Relaxed structures: CuZn2InSe4

One point defect at a time was put into CuZn2InSe4: Se vacancy; Cu-on-Se antisite; Zn vacancy. The perfect cell has 32 atoms. Its lattice was held, and the atoms relaxed.

CuZn2InSe4 (I-42m), relaxed in r2SCAN:
{"group": "I-42m", "cell": {"a": 5.735, "c": 11.498}, "sites": [["Cu", "2a", 0, 0, 0], ["In", "2b", 0, 0, 0.5], ["Se", "8i", 0.2357, 0.2357, 0.1284], ["Zn", "4d", 0, 0.5, 0.25]]}

A neutral Se vacancy in CuZn2InSe4 (I-42m), 32-atom cell, relaxed in r2SCAN:
31
Lattice="5.7347 -5.7347 0 -5.7347 -5.7347 0 0 5.7347 -11.4985" pbc="T T T"
In -3.049 2.274 -11.008
Se 4.318 -1.436 -10.059
Se -1.345 -1.297 -10.099
Se 1.331 1.365 -10.032
Zn -2.857 0.351 -8.951
Zn 2.852 -0.036 -8.719
Zn 0.062 2.988 -8.628
Zn -0.375 -2.511 -8.289
Se -4.108 -1.288 -7.41
Se -1.471 1.595 -7.266
Se -1.552 -4.279 -7.222
Se 1.513 -1.516 -7.187
Cu -2.865 -2.739 -5.867
In 0.085 -5.729 -5.754
Cu 2.884 -2.914 -5.698
In -0.002 0.079 -5.725
Se -1.451 -7.25 -4.294
Se -4.165 -4.14 -4.328
Se -1.489 -1.507 -4.289
Se 1.561 -4.273 -4.197
Zn -2.764 -5.659 -2.923
Zn -0.009 -2.891 -2.856
Zn 0.09 -8.548 -2.835
Zn 2.851 -5.878 -2.752
Se 4.39 -4.365 -1.506
Se 1.426 -1.339 -1.542
Se -1.337 -4.372 -1.44
Se 1.503 -7.327 -1.28
Cu -0.323 -0.371 -0.317
Cu 0.105 -5.769 -0.126
In 2.86 -2.891 -0.006

A neutral Se vacancy in CuZn2InSe4 (I-42m), 32-atom cell, relaxed in PBEsol:
31
Lattice="5.6995 -5.6995 0 -5.6995 -5.6995 0 0 5.6995 -11.4237" pbc="T T T"
In -3.044 2.249 -10.929
Se 4.291 -1.428 -10.003
Se -1.328 -1.271 -10.037
Se 1.306 1.343 -9.969
Zn -2.846 0.34 -8.884
Zn 2.834 -0.037 -8.662
Zn 0.059 2.967 -8.573
Zn -0.36 -2.5 -8.242
Se -4.069 -1.295 -7.362
Se -1.554 -4.248 -7.173
Se -1.478 1.594 -7.218
Se 1.525 -1.519 -7.134
Cu -2.84 -2.719 -5.835
In 0.085 -5.696 -5.716
Cu 2.864 -2.9 -5.658
In 0 0.077 -5.692
Se -1.457 -7.217 -4.266
Se -4.127 -4.095 -4.308
Se -1.49 -1.507 -4.264
Se 1.562 -4.239 -4.165
Zn -2.747 -5.617 -2.91
Zn 0.092 -8.49 -2.82
Zn -0.009 -2.869 -2.837
Zn 2.836 -5.841 -2.73
Se 4.373 -4.341 -1.5
Se 1.411 -1.318 -1.536
Se -1.324 -4.349 -1.424
Se 1.489 -7.276 -1.261
Cu -0.317 -0.364 -0.315
Cu 0.101 -5.733 -0.122
In 2.84 -2.871 -0.003

A neutral Cu-on-Se antisite in CuZn2InSe4 (I-42m), 32-atom cell, relaxed in r2SCAN:
32
Lattice="5.7347 -5.7347 0 -5.7347 -5.7347 0 0 5.7347 -11.4985" pbc="T T T"
In -2.843 -2.843 -11.45
In 2.652 -3.082 -11.265
Cu 1.028 -4.706 -10.028
Se -1.315 -1.315 -10.008
Se 4.397 -1.338 -10.017
Se 1.36 1.36 -10.028
Zn 0.027 -2.915 -8.626
Zn -2.915 0.027 -8.626
Zn 2.897 0.026 -8.636
Zn 0.026 2.897 -8.636
Se 1.539 -1.524 -7.264
Se -1.524 1.539 -7.264
Se -1.514 -4.198 -7.202
Se -4.198 -1.514 -7.202
Cu 2.886 -2.848 -5.755
In 0.014 0.014 -5.793
In 0.031 -5.704 -5.737
Cu -2.839 -2.839 -5.705
Se -1.494 -7.229 -4.286
Se -4.209 -4.209 -4.288
Se 1.548 -4.186 -4.264
Se -1.476 -1.476 -4.263
Zn 0.08 -8.506 -2.882
Zn -2.771 -5.654 -2.882
Zn 2.88 -5.723 -2.85
Zn 0.011 -2.855 -2.85
Se 4.416 -4.298 -1.493
Se 1.437 -1.319 -1.493
Se 1.419 -7.077 -1.446
Se -1.343 -4.316 -1.446
Cu -0.217 -0.217 -0.23
Cu 0.01 -5.724 -0.059

A neutral Cu-on-Se antisite in CuZn2InSe4 (I-42m), 32-atom cell, relaxed in PBEsol:
32
Lattice="5.6995 -5.6995 0 -5.6995 -5.6995 0 0 5.6995 -11.4237" pbc="T T T"
In -2.826 -2.826 -11.376
In 2.597 -3.103 -11.136
Se -1.283 -1.283 -9.967
Se 4.363 -1.337 -9.953
Se 1.338 1.338 -9.964
Cu 0.969 -4.73 -9.92
Zn 0.045 -2.854 -8.601
Zn -2.854 0.045 -8.601
Zn 2.88 0.031 -8.576
Zn 0.031 2.88 -8.576
Se -1.488 -4.148 -7.188
Se -4.148 -1.488 -7.188
Se 1.554 -1.523 -7.204
Se -1.523 1.554 -7.204
In 0.015 0.015 -5.752
In 0.036 -5.664 -5.707
Cu -2.807 -2.807 -5.708
Cu 2.86 -2.84 -5.692
Se -1.491 -7.19 -4.258
Se -4.158 -4.158 -4.283
Se 1.539 -4.16 -4.209
Se -1.482 -1.482 -4.239
Zn 0.085 -8.461 -2.87
Zn -2.761 -5.615 -2.87
Zn 2.862 -5.707 -2.815
Zn -0.008 -2.838 -2.815
Se 4.396 -4.283 -1.492
Se 1.417 -1.304 -1.492
Se 1.405 -7.055 -1.405
Se -1.356 -4.295 -1.405
Cu -0.229 -0.229 -0.239
Cu 0.022 -5.678 -0.072

A neutral Zn vacancy in CuZn2InSe4 (I-42m), 32-atom cell, relaxed in r2SCAN:
{"group": "I-4", "cell": {"a": 8.11, "c": 22.997}, "sites": [["Cu", "8g", 0.2417, 0.2484, 0.8736], ["In", "8g", 0.2401, 0.7502, 0.8712], ["Se", "8g", 0.0132, 0.7501, 0.5615], ["Se", "8g", 0.0133, 0.7502, 0.0614], ["Se", "8g", 0.0144, 0.2486, 0.3108], ["Se", "8g", 0.0184, 0.259, 0.8072], ["Zn", "2a", 0, 0, 0], ["Zn", "2b", 0, 0, 0.5], ["Zn", "2c", 0, 0.5, 0.25], ["Zn", "4e", 0, 0, 0.2457], ["Zn", "4f", 0, 0.5, 0.5001]]}
